Relaxed structures: V3Au

In V3Au, every Au atom was replaced by Cu, Ag or Pt. Each began in the structure of V3Au, and the atoms and the lattice relaxed within its symmetry.

V3Au (Pm-3m), unstable to distortion according to a learned potential, relaxed in r2SCAN (VASP):
{"group": "Pm-3m", "cell": {"a": 3.85}, "sites": [["Au", "1a", 0, 0, 0], ["V", "3c", 0, 0.5, 0.5]]}

V3Au (Pm-3m), unstable to distortion according to a learned potential, relaxed in PBEsol (GPAW):
{"group": "Pm-3m", "cell": {"a": 3.834}, "sites": [["Au", "1a", 0, 0, 0], ["V", "3c", 0, 0.5, 0.5]]}

V3Au (Pm-3m), unstable to distortion according to a learned potential, relaxed in LDA (VASP):
{"group": "Pm-3m", "cell": {"a": 3.793}, "sites": [["Au", "1a", 0, 0, 0], ["V", "3c", 0, 0.5, 0.5]]}

V3Cu (Pm-3m), unstable to distortion according to a learned potential, relaxed in PBEsol (GPAW):
{"group": "Pm-3m", "cell": {"a": 3.706}, "sites": [["Cu", "1a", 0, 0, 0], ["V", "3c", 0, 0.5, 0.5]]}

V3Ag (Pm-3m), unstable to distortion according to a learned potential, relaxed in PBEsol (GPAW):
{"group": "Pm-3m", "cell": {"a": 3.828}, "sites": [["Ag", "1a", 0, 0, 0], ["V", "3c", 0, 0.5, 0.5]]}

V3Ag (Pm-3m), unstable to distortion according to a learned potential, relaxed in LDA (VASP):
{"group": "Pm-3m", "cell": {"a": 3.787}, "sites": [["Ag", "1a", 0, 0, 0], ["V", "3c", 0, 0.5, 0.5]]}

V3Pt (Pm-3m), unstable to distortion according to a learned potential, relaxed in r2SCAN (VASP):
{"group": "Pm-3m", "cell": {"a": 3.811}, "sites": [["Pt", "1a", 0, 0, 0], ["V", "3c", 0, 0.5, 0.5]]}

V3Cu (Pm-3m), held on the lattice of V3Au, relaxed in r2SCAN (VASP):
{"group": "Pm-3m", "cell": {"a": 3.85}, "sites": [["Cu", "1a", 0, 0, 0], ["V", "3c", 0, 0.5, 0.5]]}

V3Cu (Pm-3m), held on the lattice of V3Au, relaxed in PBEsol (GPAW):
{"group": "Pm-3m", "cell": {"a": 3.834}, "sites": [["Cu", "1a", 0, 0, 0], ["V", "3c", 0, 0.5, 0.5]]}
